Crystal record: LiFeF6 (R-3)

This crystal was modelled from KOsF6 (R-3) by replacing Os by Fe, then replacing K by Li.

Method
VASP relaxed the cell in PBEsol, with PBE PAW potentials (Li_sv, F, Fe), a 520 eV cutoff, Gaussian smearing of 0.02 eV. That geometry also served for the hybrid HSE06 (VASP). A copy was also relaxed with the machine-learned potential PET-OMat-S.

Computing times, on virtual CPUs of a shared Intel Xeon server
Method | k-points | One run
PBEsol (VASP) | 5×5×5 | 3.2 min on 1 CPU
r2SCAN (VASP) | 5×5×5 | 5.2 min on 2 CPUs
MS1 (VASP) | 5×5×5 | 3.4 min on 4 CPUs
RS-DDH (VASP) | 3×3×3 | 4.8 min on 6 CPUs
HSE06 (VASP) | 3×3×3 | 3.4 min on 6 CPUs
PET-OMat-S | n/a | under 1 s on 1 CPU
One run is the wall time to compute the 8-atom cell from scratch, at fixed geometry with those k-points, plus any analysis of its bands, orbitals and charges, which differs between methods. One run of RS-DDH (VASP) leaves out the run for its permittivity. Semilocal runs correct the energies, forces and stresses of HSE06 (VASP) for a coarse k-mesh, and a single run's time leaves them out.

The cell's proportions changed by 53% as it relaxed. The HSE06 k-mesh is coarse, which can put its gap about 0.05 eV off. Bulk LiFeF6 was computed with parallel spins. At its relaxed geometry under PBEsol, one antiparallel start ends within 15 meV per magnetic atom, so the true order is left open.

Structure
The crystal is trigonal, R-3 (No. 148, hexagonal axes), with a = 8.412 Å, c = 5.272 Å. Its sites are F 18f (0.1777, 0.1533, 0.297); Li 3a (0, 0, 0); Fe 3b (0, 0, 1/2).

Properties
Band gap (eV): PBEsol gives 1.56, HSE06 gives 3.68
Formation energy (eV/atom): PBEsol gives −2.027
Spin moment per atom (μB): PBEsol gives 0.37, HSE06 gives 0.38
Volume per atom (Å³): PBEsol gives 13.46, PET-OMat-S gives 15.06

In PBEsol the valence edge is mainly F p; the conduction edge is mainly Fe d and F p. In Quantum ESPRESSO, PBEsol gives a band gap of 1.69 eV. The hybrid RS-DDH in the program VASP disagrees on the band gap, giving 5.44 eV. r2SCAN in the program VASP disagrees on the volume per atom, giving 12.37 Å³. PBEsol+DMFT in the program w2dynamics has no result, as its Monte Carlo chains stayed in different states.

Stability
At 0 K, PBEsol finds no imaginary vibration at the zone centre.